Relaxed structures: CoPd

One point defect at a time was put into CoPd: Co vacancy; Pd-on-Co antisite; Pd vacancy. The perfect cell has 32 atoms. Its lattice was held, and the atoms relaxed.

A neutral Co vacancy in CoPd (R-3m), 32-atom cell, spin-polarized, relaxed in PBE (VASP):
{"group": "R-3m", "cell": {"a": 10.734, "c": 12.869}, "sites": [["Co", "9d", 0, 0.5, 0.5], ["Co", "18g", 0, 0.2583, 0.5], ["Co", "18h", 0.0813, 0.1627, 0.1685], ["Pd", "3a", 0, 0, 0], ["Pd", "9e", 0, 0.5, 0], ["Pd", "18f", 0, 0.2493, 0], ["Pd", "18h", 0.0833, 0.1667, 0.6616]]}

A neutral Pd-on-Co antisite in CoPd (R-3m), 32-atom cell, spin-polarized, relaxed in PBE (VASP):
{"group": "R-3m", "cell": {"a": 10.734, "c": 12.869}, "sites": [["Co", "9d", 0, 0.5, 0.5], ["Co", "18g", 0, 0.2553, 0.5], ["Co", "18h", 0.0843, 0.1686, 0.166], ["Pd", "3a", 0, 0, 0], ["Pd", "3b", 0, 0, 0.5], ["Pd", "9e", 0, 0.5, 0], ["Pd", "18f", 0, 0.2495, 0], ["Pd", "18h", 0.0842, 0.1684, 0.6705]]}

A neutral Pd vacancy in CoPd (R-3m), 32-atom cell, spin-polarized, relaxed in PBE (VASP):
{"group": "R-3m", "cell": {"a": 10.734, "c": 12.869}, "sites": [["Co", "3b", 0, 0, 0.5], ["Co", "9d", 0, 0.5, 0.5], ["Co", "18g", 0, 0.2511, 0.5], ["Co", "18h", 0.0796, 0.1593, 0.1654], ["Pd", "9e", 0, 0.5, 0], ["Pd", "18f", 0, 0.2435, 0], ["Pd", "18h", 0.0841, 0.1683, 0.666]]}
